Relaxed structures: Mo7CrN8

Biaxial strain was applied to Mo7CrN8 in the (0001) plane. Positive strain is tensile. The atoms and the rest of the lattice relaxed, so that the only stress is the imposed one.

Mo7CrN8 (P3m1), relaxed in PBEsol (VASP):
{"group": "P3m1", "cell": {"a": 5.653, "c": 5.568}, "sites": [["Cr", "1a", 0, 0, 0.4779], ["Mo", "1a", 0, 0, 0.9836], ["Mo", "3d", 0.0186, 0.5093, 0.9939], ["Mo", "3d", 0.5108, 0.0215, 0.493], ["N", "1b", "1/3", "2/3", 0.7233], ["N", "1c", "2/3", "1/3", 0.2235], ["N", "3d", 0.1641, 0.3282, 0.253], ["N", "3d", 0.3276, 0.1638, 0.742]]}

Mo7CrN8 (P3m1), relaxed in BLYP (SIESTA):
{"group": "P3m1", "cell": {"a": 5.83, "c": 5.656}, "sites": [["Cr", "1a", 0, 0, 0.4723], ["Mo", "1a", 0, 0, 0.98], ["Mo", "3d", 0.0264, 0.5132, 0.995], ["Mo", "3d", 0.5142, 0.0284, 0.4938], ["N", "1b", "1/3", "2/3", 0.7187], ["N", "1c", "2/3", "1/3", 0.2181], ["N", "3d", 0.1638, 0.3276, 0.2554], ["N", "3d", 0.328, 0.164, 0.7441]]}

Mo7CrN8 (P3m1), +1.2% biaxial strain in the (0001) plane, relaxed in PBEsol (VASP):
{"group": "P3m1", "cell": {"a": 5.721, "c": 5.526}, "sites": [["Cr", "1a", 0, 0, 0.4775], ["Mo", "1a", 0, 0, 0.9835], ["Mo", "3d", 0.022, 0.511, 0.9939], ["Mo", "3d", 0.5123, 0.0246, 0.493], ["N", "1b", "1/3", "2/3", 0.7214], ["N", "1c", "2/3", "1/3", 0.2214], ["N", "3d", 0.1639, 0.3278, 0.2537], ["N", "3d", 0.3272, 0.1636, 0.7427]]}

Mo7CrN8 (P3m1), +1.2% biaxial strain in the (0001) plane, relaxed in BLYP (SIESTA):
{"group": "P3m1", "cell": {"a": 5.901, "c": 5.61}, "sites": [["Cr", "1a", 0, 0, 0.4727], ["Mo", "1a", 0, 0, 0.9801], ["Mo", "3d", 0.0294, 0.5147, 0.9952], ["Mo", "3d", 0.5155, 0.031, 0.494], ["N", "1b", "1/3", "2/3", 0.7181], ["N", "1c", "2/3", "1/3", 0.217], ["N", "3d", 0.1636, 0.3272, 0.2555], ["N", "3d", 0.3272, 0.1636, 0.744]]}

Mo7CrN8 (P3m1), +2.4% biaxial strain in the (0001) plane, relaxed in PBEsol (VASP):
{"group": "P3m1", "cell": {"a": 5.788, "c": 5.48}, "sites": [["Cr", "1a", 0, 0, 0.4774], ["Mo", "1a", 0, 0, 0.9837], ["Mo", "3d", 0.0252, 0.5126, 0.994], ["Mo", "3d", 0.5137, 0.0274, 0.4929], ["N", "1b", "1/3", "2/3", 0.7198], ["N", "1c", "2/3", "1/3", 0.2195], ["N", "3d", 0.1636, 0.3272, 0.2544], ["N", "3d", 0.3267, 0.1634, 0.7433]]}

Mo7CrN8 (P3m1), +2.4% biaxial strain in the (0001) plane, relaxed in BLYP (SIESTA):
{"group": "P3m1", "cell": {"a": 5.971, "c": 5.562}, "sites": [["Cr", "1a", 0, 0, 0.4726], ["Mo", "1a", 0, 0, 0.98], ["Mo", "3d", 0.0323, 0.5161, 0.9956], ["Mo", "3d", 0.5168, 0.0335, 0.4944], ["N", "1b", "1/3", "2/3", 0.7177], ["N", "1c", "2/3", "1/3", 0.2162], ["N", "3d", 0.1632, 0.3265, 0.2556], ["N", "3d", 0.3261, 0.163, 0.7437]]}

Mo7CrN8 (P3m1), +3.6% biaxial strain in the (0001) plane, relaxed in PBEsol (VASP):
{"group": "P3m1", "cell": {"a": 5.856, "c": 5.434}, "sites": [["Cr", "1a", 0, 0, 0.4777], ["Mo", "1a", 0, 0, 0.9841], ["Mo", "3d", 0.0285, 0.5143, 0.994], ["Mo", "3d", 0.5152, 0.0304, 0.493], ["N", "1b", "1/3", "2/3", 0.7184], ["N", "1c", "2/3", "1/3", 0.2176], ["N", "3d", 0.1633, 0.3266, 0.2548], ["N", "3d", 0.3259, 0.163, 0.7435]]}

Mo7CrN8 (P3m1), +3.6% biaxial strain in the (0001) plane, relaxed in BLYP (SIESTA):
{"group": "P3m1", "cell": {"a": 6.041, "c": 5.516}, "sites": [["Cr", "1a", 0, 0, 0.4729], ["Mo", "1a", 0, 0, 0.9802], ["Mo", "3d", 0.0353, 0.5176, 0.9959], ["Mo", "3d", 0.5181, 0.0362, 0.495], ["N", "1b", "1/3", "2/3", 0.7175], ["N", "1c", "2/3", "1/3", 0.2155], ["N", "3d", 0.163, 0.326, 0.2552], ["N", "3d", 0.3245, 0.1622, 0.7431]]}

Mo7CrN8 (P3m1), +3.6% biaxial strain in the (0001) plane, other dimensions held, relaxed in PBEsol (VASP):
{"group": "P3m1", "cell": {"a": 5.856, "c": 5.568}, "sites": [["Cr", "1a", 0, 0, 0.4705], ["Mo", "1a", 0, 0, 0.979], ["Mo", "3d", 0.0275, 0.5137, 0.9955], ["Mo", "3d", 0.5148, 0.0296, 0.4942], ["N", "1b", "1/3", "2/3", 0.7221], ["N", "1c", "2/3", "1/3", 0.2216], ["N", "3d", 0.1637, 0.3275, 0.2535], ["N", "3d", 0.328, 0.164, 0.7437]]}

Mo7CrN8 (P3m1), +3.6% biaxial strain in the (0001) plane, other dimensions held, relaxed in BLYP (SIESTA):
{"group": "P3m1", "cell": {"a": 6.041, "c": 5.656}, "sites": [["Cr", "1a", 0, 0, 0.4597], ["Mo", "1a", 0, 0, 0.9714], ["Mo", "3d", 0.0345, 0.5173, 0.9983], ["Mo", "3d", 0.5181, 0.0361, 0.4967], ["N", "1b", "1/3", "2/3", 0.7221], ["N", "1c", "2/3", "1/3", 0.2208], ["N", "3d", 0.1631, 0.3263, 0.2542], ["N", "3d", 0.3278, 0.1639, 0.7441]]}
